Relaxed structures: Ti4CO5

In Ti4CO5, one Ti atom in 12 (next to 1 C and 5 O) was replaced by Mn or Hf. All runs used one cell of 30 atoms, in which the atoms and the lattice relaxed.

Mn substituting for Ti (next to 1 C and 5 O) in Ti4CO5 (P-1), 1 in 12, spin-polarized, relaxed in r2SCAN:
30
Lattice="1.5793 3.0012 -5.7045 4.744 1.4983 5.6106 6.3228 -4.4988 -0.0913" pbc="T T T"
O 5.588 -0.002 -5.059
Ti 7.457 0.011 -4.36
O 3.151 1.501 -3.938
O 7.095 -1.518 -2.942
O 4.789 -0.012 -1.898
O 4.764 2.995 -1.91
Ti 6.812 -2.989 -1.516
Ti 6.816 -0.022 -1.512
Ti 10.638 -0.01 -0.898
O 8.652 0.079 -0.889
Ti 4.303 -1.498 -0.837
O 2.331 1.418 -0.806
Ti 4.316 1.507 -0.808
C 6.286 -1.502 -0.1
C 6.326 1.503 -0.112
O 10.397 -1.5 0.5
O 4.008 0.005 0.644
Ti 8.318 1.474 0.607
Ti 1.99 0.029 0.696
Mn 8.416 -1.497 0.891
Ti 5.878 -0.002 1.336
Ti 5.875 2.999 1.349
O 7.796 -3.158 1.792
O 7.794 0.165 1.796
O 5.533 -1.495 2.739
O 5.49 1.513 2.741
O 9.501 -1.485 3.694
Ti 5.206 0.003 4.144
O 7.053 0 4.839
C 4.74 1.497 5.595

Mn substituting for Ti (next to 1 C and 5 O) in Ti4CO5 (P-1), 1 in 12, spin-polarized, relaxed in PBEsol:
30
Lattice="1.5331 2.9733 -5.7048 4.7454 1.4851 5.65 6.2782 -4.458 -0.053" pbc="T T T"
C 1.534 2.972 -5.703
O 5.518 -0.002 -5
Ti 7.396 0.003 -4.303
O 3.086 1.487 -3.919
O 7.034 -1.493 -2.9
O 4.728 2.97 -1.856
O 4.736 -0.005 -1.846
Ti 6.742 -2.973 -1.487
Ti 6.741 -0.001 -1.486
O 8.596 0.077 -0.87
Ti 10.566 -0.007 -0.795
O 2.317 1.409 -0.815
Ti 4.305 -1.486 -0.74
Ti 4.292 1.495 -0.738
C 6.273 -1.486 -0.054
C 6.281 1.488 -0.055
Mn 8.211 -1.485 0.646
O 10.269 -1.484 0.607
Ti 1.987 0.024 0.707
O 3.985 0.002 0.702
Ti 8.265 1.462 0.651
Ti 5.862 0 1.401
Ti 5.817 2.971 1.394
O 7.791 -3.052 1.782
O 7.79 0.081 1.781
O 5.51 -1.48 2.791
O 5.484 1.487 2.792
O 9.476 -1.48 3.806
Ti 5.205 0.002 4.206
O 7.044 0 4.884

Hf substituting for Ti (next to 1 C and 5 O) in Ti4CO5 (P-1), 1 in 12, relaxed in PBEsol:
30
Lattice="1.5612 2.9931 -5.6608 4.8089 1.4897 5.5969 6.3707 -4.4835 -0.0568" pbc="T T T"
O 5.59 -0.003 -4.986
Ti 7.45 -0.029 -4.292
O 3.165 1.496 -3.873
O 7.143 -1.499 -2.89
O 7.139 1.488 -2.904
O 4.813 -0.024 -1.856
O 4.782 2.984 -1.868
Ti 6.815 -2.992 -1.489
Ti 6.826 -0.006 -1.492
O 8.704 -0.007 -0.785
Ti 10.798 0.011 -0.818
Ti 4.416 1.479 -0.765
Ti 4.368 -1.495 -0.732
O 2.343 1.506 -0.735
C 6.367 1.497 -0.077
C 6.353 -1.496 -0.047
O 10.485 -1.499 0.633
Ti 1.951 -0.023 0.609
Ti 8.332 1.525 0.566
O 4.033 0.002 0.676
Hf 8.473 -1.493 0.79
Ti 5.884 0.037 1.366
Ti 5.982 3 1.362
O 7.886 -3.101 1.808
O 7.882 0.115 1.807
O 5.572 1.507 2.758
O 9.59 -1.474 3.699
Ti 5.238 -0.011 4.158
O 7.149 -0.008 4.818
C 4.803 1.488 5.575
